Relaxed structures: WMoO6

Biaxial strain was applied to a sheet of WMoO6 in its plane. Positive strain is tensile. Only the atoms relaxed in the strained cells.

A sheet of WMoO6, +0.8% biaxial strain in its plane, relaxed in PBEsol (GPAW) (doubtful):
8
Lattice="3.7261 0 0 0 3.851 0 0 0 19.3217" pbc="T T F"
O 1.863 3.74 6.546
W 1.863 3.646 8.227
O 1.863 1.85 8.465
O 0 3.842 8.738
O 1.863 3.842 10.614
O 0 1.983 10.895
Mo 0 0.248 11.123
O 0 0.104 12.779

A sheet of WMoO6, +1.6% biaxial strain in its plane, relaxed in PBEsol (GPAW) (doubtful):
8
Lattice="3.7557 0 0 0 3.8815 0 0 0 19.3217" pbc="T T F"
O 1.878 3.768 6.57
W 1.878 3.655 8.251
O 1.878 1.863 8.474
O 0 3.864 8.746
O 1.878 0.005 10.605
O 0 2 10.888
Mo 0 0.268 11.099
O 0 0.105 12.754

A sheet of WMoO6, +2.4% biaxial strain in its plane, relaxed in PBEsol (GPAW) (doubtful):
8
Lattice="3.7853 0 0 0 3.9121 0 0 0 19.3217" pbc="T T F"
O 1.893 3.797 6.594
W 1.893 3.663 8.273
O 1.893 1.877 8.482
O 0 3.883 8.754
O 1.893 0.019 10.596
O 0 2.017 10.882
Mo 0 0.287 11.077
O 0 0.105 12.73
